Relaxed structures from a DFT study of As on Ga's site in Ga2O3 (R-3c); neutral

They can include metastable forms, forms that only their symmetry keeps from distorting, and reference structures, such as a clean host or a free molecule. Many lattices were held, and may come from another functional.

A supercell with the defect (1 As, 31 Ga and 48 O atoms), relaxed in r2SCAN:
80
Lattice="-4.9964 -8.6539 0 -9.9927 0 0 -4.9964 -2.8846 -8.9768" pbc="T T T"
Ga -14.99 -8.653 -8.679
Ga -10.006 -8.618 -8.703
Ga -7.517 -4.352 -8.703
Ga -12.456 -4.334 -8.702
O -8.942 -9.982 -7.887
O -11.732 -8.787 -7.85
O -9.231 -7.066 -7.859
O -11.498 -5.781 -7.86
O -14.167 -4.578 -7.889
O -9.248 -4.458 -7.859
O -6.875 -2.744 -7.888
O -14.034 -10.086 -7.847
O -16.709 -8.763 -7.845
O -14.228 -7.109 -7.846
O -6.507 -5.764 -7.85
O -11.741 -2.75 -7.849
As -4.996 -2.88 -7.067
Ga -12.487 -7.213 -7.03
Ga -7.496 -7.205 -7.029
Ga -9.997 -2.889 -7.03
Ga -17.456 -10.071 -6.432
Ga -12.529 -10.083 -6.436
Ga -14.983 -5.806 -6.434
Ga -9.993 -5.77 -6.439
O -15.735 -10.227 -5.6
O -10.8 -10.203 -5.564
O -13.255 -8.518 -5.6
O -8.255 -8.521 -5.605
O -15.976 -7.221 -5.599
O -10.976 -7.211 -5.61
O -13.242 -5.903 -5.605
O -8.254 -5.903 -5.611
O -5.753 -4.257 -5.556
O -10.75 -4.2 -5.612
O -13.423 -2.853 -5.556
O -8.482 -2.889 -5.604
Ga -14.989 -8.654 -4.772
Ga -9.994 -8.642 -4.775
Ga -12.479 -4.334 -4.775
Ga -7.507 -4.335 -4.775
Ga -12.492 -7.21 -4.192
Ga -7.496 -7.213 -4.192
Ga -9.991 -2.884 -4.192
Ga -4.996 -2.886 -4.182
O -6.51 -8.653 -3.363
O -14.23 -7.342 -3.362
O -9.239 -7.336 -3.371
O -11.728 -5.636 -3.371
O -9.012 -4.333 -3.373
O -4.007 -4.322 -3.367
O -6.734 -3.019 -3.367
O -9.238 -1.309 -3.361
O -4.248 -1.309 -3.367
O -11.517 -8.646 -3.349
O -6.742 -5.65 -3.347
O -11.719 -3.011 -3.347
Ga -9.993 -5.769 -2.54
Ga -4.988 -5.769 -2.547
Ga -7.499 -1.45 -2.547
Ga -2.503 -1.435 -2.547
Ga -10.003 -8.652 -1.955
Ga -12.483 -4.319 -1.955
Ga -7.491 -4.338 -1.955
Ga -14.99 -8.654 -1.942
O -8.266 -8.789 -1.152
O -8.243 -2.769 -1.153
O -13.252 -8.785 -1.108
O -10.753 -7.08 -1.124
O -5.754 -7.086 -1.109
O -13.469 -5.756 -1.149
O -8.481 -5.773 -1.124
O -10.746 -4.46 -1.124
O -5.75 -4.456 -1.126
O -3.26 -2.755 -1.125
O -10.974 -1.439 -1.107
O -5.979 -1.446 -1.123
Ga -12.489 -7.193 -0.308
Ga -7.514 -7.219 -0.309
Ga -9.976 -2.897 -0.308
Ga -4.996 -2.885 -0.295

A supercell with the defect (1 As, 63 Ga and 96 O atoms), relaxed in r2SCAN:
160
Lattice="9.9927 -5.7693 -4.4884 0 11.5386 -4.4884 9.9927 5.7693 4.4884" pbc="T T T"
As 9.993 5.77 -7.06
Ga 9.998 2.848 -6.436
Ga 7.459 7.225 -6.437
Ga 12.52 7.235 -6.436
O 9.235 -1.566 -5.612
O 9.004 1.432 -5.607
O 11.739 2.754 -5.608
O 9.238 4.403 -5.555
O 6.508 5.764 -5.608
O 11.553 5.799 -5.556
O 9.186 7.106 -5.556
O 14.243 7.082 -5.607
O 6.73 8.794 -5.607
O 11.73 8.789 -5.608
Ga 9.998 0.007 -4.781
Ga 7.481 4.318 -4.768
Ga 12.505 4.32 -4.768
Ga 4.999 8.645 -4.781
Ga 9.991 8.67 -4.768
Ga 14.98 8.656 -4.781
Ga 9.979 -2.848 -4.215
Ga 7.491 1.438 -4.189
Ga 12.492 1.442 -4.197
Ga 4.996 5.769 -4.197
Ga 9.992 5.769 -4.171
Ga 14.994 5.769 -4.189
Ga 2.536 10.09 -4.215
Ga 7.492 10.101 -4.189
Ga 12.49 10.097 -4.197
Ga 17.463 10.067 -4.215
O 11.051 -4.21 -3.4
O 8.252 -3.017 -3.36
O 5.754 -1.307 -3.366
O 10.75 -1.294 -3.37
O 8.476 0 -3.364
O 13.474 0.002 -3.371
O 5.751 1.313 -3.366
O 10.75 1.321 -3.368
O 8.244 3.005 -3.35
O 13.249 3.013 -3.366
O 5.978 4.327 -3.366
O 10.98 4.329 -3.356
O 15.973 4.324 -3.366
O 3.257 5.638 -3.371
O 8.252 5.634 -3.356
O 13.261 5.637 -3.35
O 18.24 5.637 -3.366
O 5.761 7.338 -3.368
O 10.746 7.344 -3.356
O 15.747 7.341 -3.364
O 3.497 8.645 -3.37
O 13.467 8.65 -3.368
O 8.473 8.666 -3.35
O 18.472 8.655 -3.36
O 0.821 9.842 -3.4
O 5.755 9.967 -3.364
O 10.751 9.967 -3.366
O 15.731 9.957 -3.37
O 3.254 11.67 -3.36
O 8.254 11.671 -3.366
O 13.247 11.668 -3.371
O 18.105 11.677 -3.4
O 5.984 12.978 -3.366
Ga 7.495 -1.439 -2.538
Ga 12.49 -1.439 -2.545
Ga 4.994 2.886 -2.541
Ga 9.991 2.887 -2.538
Ga 14.989 2.882 -2.541
Ga 2.502 7.211 -2.545
Ga 7.497 7.212 -2.538
Ga 12.489 7.209 -2.538
Ga 17.484 7.211 -2.538
Ga 4.998 11.536 -2.538
Ga 9.995 11.539 -2.541
Ga 14.986 11.536 -2.545
Ga 4.997 0 -1.952
Ga 14.979 0 -1.961
Ga 2.503 4.335 -1.961
Ga 17.486 4.328 -1.952
Ga 7.494 12.98 -1.952
Ga 12.495 12.973 -1.961
Ga 9.992 0.005 -1.949
Ga 7.495 4.326 -1.941
Ga 12.491 4.328 -1.941
Ga 5 8.652 -1.949
Ga 9.991 8.653 -1.941
Ga 14.985 8.651 -1.949
O 16.714 -0.134 -1.15
O 1.519 2.9 -1.15
O 11.744 14.542 -1.151
O 4.019 -1.446 -1.124
O 9.008 -1.436 -1.119
O 14.002 -1.44 -1.122
O 1.739 -0.128 -1.111
O 6.736 -0.128 -1.121
O 11.732 -0.128 -1.127
O 4.242 1.573 -1.124
O 9.235 1.574 -1.12
O 14.227 1.574 -1.132
O 19.226 1.571 -1.111
O 6.512 2.883 -1.119
O 11.506 2.886 -1.122
O 16.502 2.888 -1.124
O 4.241 4.199 -1.132
O 9.235 4.197 -1.117
O 14.232 4.198 -1.12
O 1.744 5.901 -1.122
O 6.739 5.9 -1.122
O 11.732 5.899 -1.117
O 16.728 5.897 -1.122
O 4.016 7.211 -1.127
O 9.01 7.211 -1.117
O 14.005 7.211 -1.12
O 6.738 8.523 -1.12
O 11.732 8.522 -1.122
O 16.724 8.52 -1.119
O 4.244 10.224 -1.119
O 9.233 10.226 -1.119
O 14.229 10.225 -1.127
O 6.514 11.538 -1.121
O 11.508 11.535 -1.132
O 9.233 12.848 -1.124
O 14.231 12.847 -1.122
O 6.731 14.55 -1.124
O 9.012 15.865 -1.111
Ga 7.497 1.441 -0.296
Ga 12.49 1.443 -0.302
Ga 17.463 1.438 -0.31
Ga 2.505 1.465 -0.309
Ga 4.997 5.77 -0.302
Ga 9.992 5.769 -0.292
Ga 14.989 5.772 -0.296
Ga 7.492 10.095 -0.296
Ga 12.49 10.095 -0.302
Ga 10.009 14.406 -0.309
Ga 5.012 2.889 0.293
Ga 9.992 2.884 0.296
Ga 14.978 2.896 0.293
Ga 7.494 7.213 0.296
Ga 12.492 7.212 0.296
Ga 9.988 11.523 0.293
O 10.972 1.438 1.114
O 15.938 1.463 1.128
O 3.291 2.773 1.128
O 8.252 2.758 1.125
O 13.243 2.756 1.111
O 5.758 4.461 1.111
O 10.745 4.457 1.124
O 8.48 5.773 1.124
O 13.471 5.767 1.125
O 5.752 7.086 1.114
O 10.752 7.077 1.124
O 8.255 8.782 1.125
O 13.253 8.783 1.114
O 10.977 10.09 1.111
O 10.749 13.071 1.129
Ga 7.493 4.334 1.942
Ga 12.485 4.322 1.942
Ga 10 8.651 1.942
Ga 9.992 5.769 2.543

A supercell with the defect (1 As, 31 Ga and 48 O atoms), relaxed in HSE06:
80
Lattice="-4.9859 -8.6358 0 -9.9717 0 0 -4.9859 -2.8786 -8.9693" pbc="T T T"
Ga -14.97 -8.643 -8.667
Ga -9.996 -8.581 -8.697
Ga -12.441 -4.331 -8.683
Ga -7.488 -4.336 -8.693
O -8.976 -9.961 -7.859
O -11.72 -8.753 -7.857
O -9.207 -7.049 -7.85
O -11.467 -5.768 -7.853
O -14.127 -4.62 -7.908
O -9.218 -4.44 -7.856
O -6.835 -2.713 -7.885
O -14.014 -10.075 -7.845
O -16.692 -8.756 -7.838
O -14.204 -7.123 -7.836
O -6.504 -5.748 -7.839
O -11.732 -2.744 -7.834
Ga -12.471 -7.188 -7.035
Ga -7.476 -7.187 -7.024
Ga -9.983 -2.89 -7.029
As -5.009 -2.806 -7.046
Ga -17.413 -10.053 -6.405
Ga -12.532 -10.05 -6.442
Ga -14.949 -5.764 -6.438
Ga -9.971 -5.764 -6.43
O -15.696 -10.2 -5.593
O -10.761 -10.188 -5.628
O -13.229 -8.502 -5.594
O -8.237 -8.506 -5.598
O -15.938 -7.196 -5.599
O -10.949 -7.203 -5.607
O -13.212 -5.888 -5.601
O -8.241 -5.89 -5.601
O -10.725 -4.193 -5.612
O -8.46 -2.879 -5.604
O -5.746 -4.252 -5.523
O -13.387 -2.838 -5.528
Ga -14.959 -8.625 -4.772
Ga -9.968 -8.628 -4.775
Ga -12.446 -4.325 -4.775
Ga -7.491 -4.324 -4.777
Ga -12.461 -7.196 -4.189
Ga -7.478 -7.194 -4.184
Ga -9.965 -2.873 -4.183
Ga -4.974 -2.906 -4.166
O -11.491 -8.64 -3.362
O -6.5 -8.635 -3.363
O -14.194 -7.326 -3.36
O -9.218 -7.323 -3.366
O -11.697 -5.63 -3.368
O -8.993 -4.324 -3.378
O -3.99 -4.326 -3.352
O -6.71 -3.003 -3.374
O -9.215 -1.305 -3.357
O -4.244 -1.314 -3.371
O -6.727 -5.642 -3.334
O -11.687 -3.005 -3.342
Ga -2.498 -1.436 -2.553
Ga -9.969 -5.756 -2.543
Ga -4.975 -5.766 -2.548
Ga -7.482 -1.452 -2.547
Ga -7.47 -4.334 -1.956
Ga -14.958 -8.641 -1.936
Ga -9.983 -8.634 -1.949
Ga -12.456 -4.314 -1.943
O -8.248 -8.768 -1.151
O -8.219 -2.774 -1.173
O -13.228 -8.763 -1.104
O -10.738 -7.071 -1.122
O -5.743 -7.072 -1.115
O -8.465 -5.763 -1.132
O -13.438 -5.749 -1.136
O -10.725 -4.449 -1.119
O -5.734 -4.439 -1.126
O -3.253 -2.749 -1.127
O -10.951 -1.438 -1.109
O -5.966 -1.436 -1.117
Ga -12.469 -7.183 -0.304
Ga -7.498 -7.197 -0.327
Ga -9.942 -2.892 -0.311
Ga -4.982 -2.868 -0.298

A supercell with the defect (1 As, 31 Ga and 48 O atoms), relaxed in PBEsol:
80
Lattice="-5.0039 -8.667 0 -10.0078 0 0 -5.0039 -2.889 -8.9679" pbc="T T T"
Ga -15.013 -8.666 -8.661
Ga -10.02 -8.633 -8.687
Ga -7.528 -4.357 -8.686
Ga -12.476 -4.339 -8.686
O -8.953 -10 -7.882
O -9.248 -7.075 -7.851
O -11.514 -5.789 -7.853
O -14.192 -4.583 -7.882
O -9.262 -4.466 -7.851
O -6.884 -2.745 -7.882
O -14.054 -10.102 -7.84
O -16.735 -8.777 -7.839
O -11.75 -8.801 -7.843
O -14.25 -7.116 -7.838
O -6.515 -5.773 -7.843
O -11.76 -2.752 -7.842
Ga -12.505 -7.223 -7.032
Ga -7.508 -7.216 -7.032
Ga -10.012 -2.893 -7.032
As -5.003 -2.887 -7.05
Ga -17.482 -10.085 -6.421
Ga -12.549 -10.098 -6.424
Ga -15.005 -5.817 -6.422
Ga -10.008 -5.779 -6.425
O -15.758 -10.245 -5.596
O -10.814 -10.222 -5.56
O -13.275 -8.53 -5.596
O -8.267 -8.533 -5.6
O -16.003 -7.231 -5.594
O -10.995 -7.222 -5.605
O -13.262 -5.914 -5.601
O -8.264 -5.914 -5.607
O -5.76 -4.259 -5.556
O -10.766 -4.205 -5.608
O -13.449 -2.858 -5.553
O -8.497 -2.893 -5.599
Ga -15.012 -8.667 -4.776
Ga -10.009 -8.655 -4.779
Ga -12.498 -4.34 -4.779
Ga -7.518 -4.341 -4.779
Ga -12.511 -7.221 -4.181
Ga -7.507 -7.223 -4.18
Ga -10.006 -2.888 -4.18
Ga -5.004 -2.89 -4.161
O -6.518 -8.665 -3.361
O -14.252 -7.354 -3.359
O -9.254 -7.348 -3.368
O -11.748 -5.642 -3.368
O -9.023 -4.34 -3.371
O -4.012 -4.329 -3.366
O -6.746 -3.025 -3.364
O -9.254 -1.309 -3.359
O -4.255 -1.308 -3.365
O -11.532 -8.66 -3.348
O -6.753 -5.654 -3.346
O -11.739 -3.016 -3.345
Ga -4.996 -5.779 -2.554
Ga -7.512 -1.451 -2.554
Ga -2.506 -1.437 -2.554
Ga -10.008 -5.778 -2.546
Ga -15.012 -8.667 -1.932
Ga -10.019 -8.665 -1.945
Ga -12.502 -4.326 -1.944
Ga -7.503 -4.345 -1.945
O -8.278 -8.805 -1.153
O -8.255 -2.772 -1.153
O -13.269 -8.801 -1.11
O -10.77 -7.089 -1.124
O -5.763 -7.095 -1.111
O -13.491 -5.764 -1.15
O -8.495 -5.782 -1.123
O -10.76 -4.468 -1.124
O -5.757 -4.465 -1.126
O -3.264 -2.758 -1.125
O -10.993 -1.442 -1.109
O -5.99 -1.448 -1.123
Ga -12.509 -7.203 -0.317
Ga -7.525 -7.232 -0.318
Ga -9.991 -2.9 -0.317
Ga -5.004 -2.889 -0.303
